Relaxed structures: HfZrGe2

In HfZrGe2, one Ge atom in 16 (next to 2 Ge, 4 Hf and 3 Zr) was replaced by Ga, As or Pb. All runs used one cell of 32 atoms, in which the atoms and the lattice relaxed.

HfZrGe2 (Pmc21), relaxed in r2SCAN:
{"group": "Pmc2_1", "cell": {"a": 3.91, "b": 5.37, "c": 7.037}, "sites": [["Ge", "2a", 0, 0.4052, 0.6287], ["Ge", "2b", 0.5, 0.0953, 0.7248], ["Hf", "2a", 0, 0.1165, 0.9992], ["Zr", "2b", 0.5, 0.3823, 0.3542]]}

HfZrGe2 (Pmc21), relaxed in PBEsol:
{"group": "Pmc2_1", "cell": {"a": 3.889, "b": 5.332, "c": 6.97}, "sites": [["Ge", "2a", 0, 0.4051, 0.6292], ["Ge", "2b", 0.5, 0.0957, 0.7242], ["Hf", "2a", 0, 0.1165, 0.9992], ["Zr", "2b", 0.5, 0.3822, 0.3542]]}

Ga substituting for Ge (next to 2 Ge, 4 Hf and 3 Zr) in HfZrGe2 (Pmc21), 1 in 16, relaxed in r2SCAN:
32
Lattice="0 5.3786 7.0506 0 -5.3748 7.0477 7.8003 -5.3767 -0.0014" pbc="T T T"
Ge 3.903 -2.175 0.912
Ge 1.95 -0.502 1.598
Zr 5.858 -3.322 2.502
Hf 7.789 -6.016 3.512
Hf 3.911 -0.639 3.513
Ge 7.797 -8.582 4.433
Ge 3.903 -3.206 4.434
Ge 0.035 2.148 4.45
Ge 1.95 -4.855 5.1
Ge 5.849 -4.861 5.102
Ga 1.95 0.535 5.092
Zr 5.846 -7.428 6.015
Zr 5.854 -2.051 6.016
Zr 1.95 -2.047 6.018
Hf 0.004 -4.744 7.042
Hf 3.896 -4.744 7.042
Hf 7.792 -4.743 7.047
Hf 3.908 0.634 7.048
Ge 7.796 -7.548 7.949
Ge 3.904 -2.171 7.951
Ge 7.798 -2.173 7.961
Ge 5.852 -5.885 8.631
Ge 1.95 -0.505 8.622
Ge 5.849 -0.509 8.632
Zr 1.95 -3.304 9.524
Zr 1.95 2.058 9.548
Zr 5.843 -3.32 9.551
Hf 0.004 -0.638 10.57
Hf 3.896 -0.638 10.57
Ge 3.865 -3.227 11.498
Ge 5.851 -4.859 12.151
Zr 1.95 -2.025 13.081

Ga substituting for Ge (next to 2 Ge, 4 Hf and 3 Zr) in HfZrGe2 (Pmc21), 1 in 16, relaxed in PBEsol:
32
Lattice="0 5.3405 6.9831 0 -5.3384 6.9815 7.7547 -5.3394 -0.0008" pbc="T T T"
Ge 3.879 -2.159 0.906
Ge 1.939 -0.502 1.579
Zr 5.823 -3.299 2.477
Hf 7.744 -5.974 3.48
Hf 3.888 -0.635 3.481
Ge 7.752 -8.524 4.395
Ge 3.88 -3.184 4.396
Ge 0.033 2.133 4.41
Ge 1.939 -4.819 5.048
Ga 1.939 0.53 5.043
Ge 5.816 -4.825 5.051
Zr 5.812 -7.377 5.958
Zr 1.939 -2.036 5.962
Zr 5.82 -2.038 5.959
Hf 0.004 -4.712 6.976
Hf 3.874 -4.712 6.976
Hf 7.747 -4.71 6.982
Hf 3.885 0.629 6.983
Ge 7.751 -7.496 7.877
Ge 3.881 -2.156 7.878
Ge 7.753 -2.158 7.888
Ge 5.817 -5.848 8.546
Ge 1.939 -0.504 8.538
Ge 5.815 -0.509 8.547
Zr 1.939 -3.283 9.433
Zr 5.809 -3.298 9.459
Zr 1.939 2.043 9.456
Hf 0.003 -0.635 10.47
Hf 3.874 -0.635 10.47
Ge 3.844 -3.205 11.391
Ge 5.817 -4.824 12.033
Zr 1.939 -2.012 12.956

As substituting for Ge (next to 2 Ge, 4 Hf and 3 Zr) in HfZrGe2 (Pmc21), 1 in 16, relaxed in r2SCAN:
32
Lattice="0 5.3536 7.0083 0 -5.37 7.0208 7.8802 -5.3618 0.0062" pbc="T T T"
Ge 3.933 -2.174 0.89
Ge 1.97 -0.521 1.569
Zr 5.885 -3.301 2.483
Hf 0.007 -0.609 3.505
Hf 3.933 -0.609 3.505
Ge 0.014 -3.181 4.414
Ge 3.927 -3.181 4.414
Ge 7.82 -3.157 4.39
Ge 1.97 -4.876 5.088
Ge 5.909 -4.848 5.09
As 1.97 0.456 5.117
Zr 5.924 -7.416 6.009
Zr 1.97 -2.086 6.02
Zr 5.896 -2.054 6.003
Hf 0.001 -4.756 7.008
Hf 3.939 -4.756 7.008
Hf 7.879 -4.76 7.009
Hf 3.941 0.602 7.003
Ge 0.003 -2.194 7.938
Ge 3.937 -2.194 7.938
Ge 0.008 3.18 7.899
Ge 5.903 -5.878 8.597
Ge 1.97 -0.53 8.598
Ge 5.917 -0.517 8.591
Zr 1.97 -3.335 9.544
Zr 5.935 -3.309 9.498
Zr 1.97 2.044 9.493
Hf 7.874 -5.974 10.514
Hf 3.947 -0.613 10.508
Ge 4 -3.165 11.405
Ge 5.911 -4.856 12.105
Zr 1.97 -2.116 12.984

As substituting for Ge (next to 2 Ge, 4 Hf and 3 Zr) in HfZrGe2 (Pmc21), 1 in 16, relaxed in PBEsol:
32
Lattice="0 5.3179 6.9393 0 -5.3303 6.9487 7.8314 -5.3241 0.0047" pbc="T T T"
Ge 3.91 -2.159 0.885
Ge 1.958 -0.519 1.547
Zr 5.851 -3.28 2.457
Hf 0.009 -0.607 3.472
Hf 3.907 -0.607 3.472
Ge 0.012 -3.163 4.373
Ge 3.904 -3.163 4.373
Ge 7.777 -3.139 4.352
Ge 1.958 -4.834 5.034
Ge 5.873 -4.81 5.034
As 1.958 0.472 5.053
Zr 5.888 -7.361 5.945
Zr 5.859 -2.037 5.941
Zr 1.958 -2.06 5.953
Hf 0 -4.719 6.938
Hf 3.916 -4.719 6.938
Hf 0.002 0.6 6.932
Hf 3.914 0.6 6.932
Ge 0.006 3.159 7.824
Ge 0.004 -2.175 7.86
Ge 3.912 -2.175 7.86
Ge 5.868 -5.839 8.505
Ge 1.958 -0.525 8.509
Ge 5.879 -0.515 8.501
Zr 1.958 -3.311 9.444
Zr 5.896 -3.287 9.401
Zr 1.958 2.032 9.398
Hf 7.825 -5.933 10.41
Hf 3.922 -0.609 10.405
Ge 3.97 -3.145 11.296
Ge 5.874 -4.816 11.978
Zr 1.958 -2.091 12.855

Pb substituting for Ge (next to 2 Ge, 4 Hf and 3 Zr) in HfZrGe2 (Pmc21), 1 in 16, relaxed in r2SCAN:
32
Lattice="0 5.3954 7.0709 0 -5.4076 7.0803 7.8916 -5.4015 0.0047" pbc="T T T"
Ge 3.935 -2.18 0.899
Ge 1.973 -0.506 1.622
Zr 5.9 -3.345 2.5
Hf 7.802 -6.063 3.474
Hf 4.035 -0.661 3.469
Ge 7.848 -3.156 4.423
Ge 0.001 -3.206 4.451
Ge 3.945 -3.206 4.451
Ge 1.973 -4.907 5.117
Ge 5.908 -4.893 5.131
Pb 1.973 0.45 5.157
Zr 5.928 -7.473 6.058
Zr 1.973 -2.215 6.118
Zr 5.909 -2.071 6.053
Hf 0.012 -4.787 7.075
Hf 3.934 -4.787 7.075
Hf 7.795 -4.765 7.156
Hf 4.043 0.637 7.151
Ge 7.876 -7.599 8.009
Ge 3.961 -2.198 8.004
Ge 0.011 3.215 7.97
Ge 1.973 -0.513 8.644
Ge 5.913 -5.937 8.662
Ge 5.924 -0.536 8.658
Zr 5.937 -3.352 9.575
Zr 1.973 -3.315 9.564
Zr 1.973 2.06 9.583
Hf 0.006 -0.608 10.586
Hf 3.94 -0.608 10.586
Ge 3.989 -3.162 11.499
Ge 5.929 -4.899 12.207
Zr 1.973 -2.034 13.124

Pb substituting for Ge (next to 2 Ge, 4 Hf and 3 Zr) in HfZrGe2 (Pmc21), 1 in 16, relaxed in PBEsol:
32
Lattice="0 5.3578 6.9998 0 -5.3695 7.0088 7.8478 -5.3637 0.0045" pbc="T T T"
Ge 3.913 -2.163 0.893
Ge 1.962 -0.503 1.604
Zr 5.866 -3.322 2.474
Hf 7.759 -6.022 3.444
Hf 4.013 -0.658 3.439
Ge 0.001 -3.187 4.41
Ge 3.923 -3.187 4.41
Ge 7.804 -3.137 4.382
Ge 1.962 -4.869 5.061
Ge 5.876 -4.853 5.076
Pb 1.962 0.448 5.101
Zr 5.894 -7.417 5.995
Zr 5.877 -2.054 5.991
Zr 1.962 -2.197 6.056
Hf 0.011 -4.753 7.004
Hf 3.912 -4.753 7.004
Hf 7.753 -4.73 7.081
Hf 4.018 0.634 7.077
Ge 7.832 -7.546 7.931
Ge 3.94 -2.182 7.927
Ge 0.011 3.195 7.892
Ge 5.88 -5.897 8.571
Ge 1.962 -0.512 8.554
Ge 5.891 -0.533 8.567
Zr 1.962 -3.291 9.468
Zr 5.906 -3.328 9.478
Zr 1.962 2.045 9.484
Hf 0.004 -0.605 10.48
Hf 3.92 -0.605 10.48
Ge 3.968 -3.143 11.387
Ge 5.895 -4.858 12.08
Zr 1.962 -2.021 12.989
